Relaxed structures: CoNiAl2

In CoNiAl2, one Ni atom in 8 was replaced by Fe or Zn. All runs used one cell of 32 atoms, in which the atoms and the lattice relaxed.

CoNiAl2 (P4/mmm), spin-polarized, relaxed in PBE (VASP):
{"group": "P4/mmm", "cell": {"a": 4.057, "c": 2.895}, "sites": [["Al", "2e", 0, 0.5, 0.5], ["Co", "1c", 0.5, 0.5, 0], ["Ni", "1a", 0, 0, 0]]}

Fe substituting for Ni in CoNiAl2 (P4/mmm), 1 in 8, spin-polarized, relaxed in PBE (VASP):
{"group": "I4/mmm", "cell": {"a": 8.092, "c": 11.604}, "sites": [["Al", "16n", 0, 0.248, 0.1232], ["Al", "16n", 0, 0.2495, 0.3745], ["Co", "8f", 0.25, 0.25, 0.25], ["Co", "8h", 0.2485, 0.2485, 0.5], ["Fe", "2a", 0, 0, 0], ["Ni", "2b", 0, 0, 0.5], ["Ni", "4c", 0, 0.5, 0], ["Ni", "4d", 0, 0.5, 0.25], ["Ni", "4e", 0, 0, 0.2475]]}

Zn substituting for Ni in CoNiAl2 (P4/mmm), 1 in 8, spin-polarized, relaxed in PBE (VASP):
{"group": "I4/mmm", "cell": {"a": 8.159, "c": 11.585}, "sites": [["Al", "16n", 0, 0.2489, 0.3755], ["Al", "16n", 0, 0.2562, 0.128], ["Co", "8f", 0.25, 0.25, 0.25], ["Co", "8h", 0.2493, 0.2493, 0], ["Ni", "2b", 0, 0, 0.5], ["Ni", "4c", 0, 0.5, 0], ["Ni", "4d", 0, 0.5, 0.25], ["Ni", "4e", 0, 0, 0.2491], ["Zn", "2a", 0, 0, 0]]}
